Crystal record: TiMoCo (Imm2)

TiMoCo was modelled from WMoCo (Imm2; itself made from W by substitution) by replacing W by Ti.

How was it computed?
PBEsol: plane-wave DFT (our DFT code), gave the structure
r2SCAN: meta-GGA DFT (our DFT code), relaxed for itself

Computing times, on virtual CPUs of a shared AMD EPYC server
Method | k-points | One run
PBEsol (our DFT code) | 15×15×15 | 81 s on 1 CPU
r2SCAN (our DFT code) | 15×15×15 | 76 s on 1 CPU
r2SCAN-L (VASP) | 15×15×15 | not given
One run is the wall time to compute the 3-atom cell from scratch, at fixed geometry with those k-points, plus any analysis of its bands, orbitals and charges, which differs between methods.

A machine-learned potential finds that this structure, once disturbed, distorts and gains at least 46 meV per atom. The properties listed below are for a state with no moment on Co. Bulk TiMoCo was computed without spin, since parallel spins gain little or nothing in it. At its relaxed geometry under PBEsol, an antiparallel start keeps its moments and ends about 5 meV per magnetic atom lower, which may be the k-mesh's error, so whether it is magnetic is left open. The Fermi velocity is from interpolated bands, which at times puts it 10 to 20% too low. The density of states is a broadened average over interpolated bands, and can be 20% or more from the value at the Fermi level itself.

Where are the atoms?
{"space_group": "Imm2 (No. 44)", "abc_angstrom": [2.822, 3.237, 8.945], "angles": [90, 90, 90], "sites": [["Co", "2a", 0, 0, 0.6675], ["Mo", "2a", 0, 0, 0.0079], ["Ti", "2a", 0, 0, 0.3247]]}

What is known of its stability?
At 0 K, PBEsol finds no imaginary vibration at the zone centre.

What does the calculation predict?
Property | Method and value
Formation energy (eV/atom) | PBEsol gives −0.045, r2SCAN gives 0.065
Volume per atom (Å³) | PBEsol gives 13.62, r2SCAN gives 13.88
Bulk modulus (GPa) | PBEsol gives 214, r2SCAN gives 210
Density of states at E_F (states/eV per atom) | PBEsol gives 1.11, r2SCAN gives 1.04
Shear modulus (GPa) | PBEsol gives 64, r2SCAN gives 65
Debye temperature from elasticity (K) | PBEsol gives 391, r2SCAN gives 396
Highest phonon at Γ (cm⁻¹) | PBEsol gives 282, r2SCAN gives 288
Mean Fermi velocity (10⁵ m/s) | PBEsol gives 2.4, r2SCAN gives 2.5

It has no band gap in PBEsol, and the states at the Fermi level are mainly Co d, Mo d and Ti d. The machine-learned potential SevenNet-0 has no result, as it relaxes the parent to another structure.